Relaxed structures: Mn3Pd7

Films of Mn3Pd7 with (100) faces were cut to different thicknesses. Each has the bulk's composition, and bare surfaces. Indices refer to the conventional cell of the ordered crystal (C2/m). On the cubic axes of the simpler crystal in which Mn and Pd aren't told apart, (100) is of the type {110}. The in-plane lattice was held at the bulk's, and all atoms relaxed.

The (100) surface of Mn3Pd7 (C2/m), 6.8 Å film, spin-polarized, not the ground state, relaxed in PBEsol:
10
Lattice="3.9007 0 0 0 5.4263 0 0 0 18.5133" pbc="T T F"
Pd 1.95 1.615 6.629
Mn 1.95 4.328 6.676
Pd 0 0.254 7.838
Pd 0 2.976 7.838
Mn 1.95 1.615 9.257
Pd 1.95 4.328 9.257
Pd 0 0.254 10.675
Pd 0 2.976 10.675
Mn 1.95 4.328 11.837
Pd 1.95 1.615 11.884

The (100) surface of Mn3Pd7 (C2/m), 13.6 Å film, spin-polarized, not the ground state, relaxed in PBEsol:
20
Lattice="3.9007 0 0 0 5.4263 0 0 0 25.2904" pbc="T T F"
Pd 1.95 1.619 6.625
Mn 1.95 4.343 6.686
Pd 0 2.993 7.822
Pd 0 0.273 7.858
Mn 1.95 1.615 9.252
Pd 1.95 4.345 9.265
Pd 0 2.946 10.584
Pd 0 0.231 10.687
Mn 1.95 4.325 11.907
Pd 1.95 1.632 12.004
Pd 0 3.213 13.286
Mn 0 0.52 13.383
Pd 1.95 4.614 14.603
Pd 1.95 1.899 14.707
Pd 0 0.5 16.025
Mn 0 3.23 16.039
Pd 1.95 4.572 17.433
Pd 1.95 1.852 17.469
Mn 0 0.502 18.605
Pd 0 3.226 18.665

The (100) surface of Mn3Pd7 (C2/m), 20.3 Å film, spin-polarized, not the ground state, relaxed in PBEsol:
30
Lattice="3.9007 0 0 0 5.4263 0 0 0 32.0675" pbc="T T F"
Pd 1.95 1.61 6.628
Mn 1.95 4.334 6.683
Pd 0 2.984 7.822
Pd 0 0.264 7.858
Mn 1.95 1.603 9.252
Pd 1.95 4.333 9.263
Pd 0 2.934 10.583
Pd 0 0.22 10.688
Mn 1.95 4.316 11.901
Pd 1.95 1.623 12.008
Pd 0 3.211 13.283
Mn 0 0.519 13.39
Pd 1.95 4.624 14.594
Pd 1.95 1.909 14.716
Pd 0 0.517 16.034
Mn 0 3.23 16.034
Pd 1.95 4.551 17.352
Pd 1.95 1.836 17.474
Mn 0 0.515 18.677
Pd 0 3.249 18.784
Pd 1.95 4.837 20.059
Mn 1.95 2.144 20.167
Pd 0 0.814 21.379
Pd 0 3.526 21.485
Pd 1.95 2.126 22.804
Mn 1.95 4.856 22.815
Pd 0 0.77 24.21
Pd 0 3.476 24.245
Mn 1.95 2.126 25.385
Pd 1.95 4.85 25.44
